Relaxed structures: GdInS2

In GdInS2, every In atom was replaced by Li, Na or K. Each began in the structure of GdInS2, and the atoms and the lattice relaxed within its symmetry.

GdNaS2 (R-3m), spin-polarized, relaxed in PBEsol (VASP):
{"group": "R-3m", "cell": {"a": 3.982, "c": 19.714}, "sites": [["Gd", "3b", 0, 0, 0.5], ["Na", "3a", 0, 0, 0], ["S", "6c", 0, 0, 0.243]]}

GdNaS2 (R-3m), spin-polarized, relaxed in r2SCAN (VASP):
{"group": "R-3m", "cell": {"a": 4.019, "c": 19.819}, "sites": [["Gd", "3b", 0, 0, 0.5], ["Na", "3a", 0, 0, 0], ["S", "6c", 0, 0, 0.2436]]}

GdKS2 (R-3m), spin-polarized, relaxed in PBEsol (VASP):
{"group": "R-3m", "cell": {"a": 4.041, "c": 21.739}, "sites": [["Gd", "3b", 0, 0, 0.5], ["K", "3a", 0, 0, 0], ["S", "6c", 0, 0, 0.2347]]}

GdKS2 (R-3m), spin-polarized, relaxed in r2SCAN (VASP):
{"group": "R-3m", "cell": {"a": 4.088, "c": 21.951}, "sites": [["Gd", "3b", 0, 0, 0.5], ["K", "3a", 0, 0, 0], ["S", "6c", 0, 0, 0.2348]]}

GdLiS2 (R-3m), held on the lattice of GdInS2, spin-polarized, relaxed in PBEsol (VASP):
{"group": "R-3m", "cell": {"a": 3.962, "c": 22.077}, "sites": [["Gd", "3b", 0, 0, 0.5], ["Li", "3a", 0, 0, 0], ["S", "6c", 0, 0, 0.2394]]}

GdLiS2 (R-3m), held on the lattice of GdInS2, spin-polarized, relaxed in r2SCAN (VASP):
{"group": "R-3m", "cell": {"a": 4.03, "c": 22.454}, "sites": [["Gd", "3b", 0, 0, 0.5], ["Li", "3a", 0, 0, 0], ["S", "6c", 0, 0, 0.2384]]}
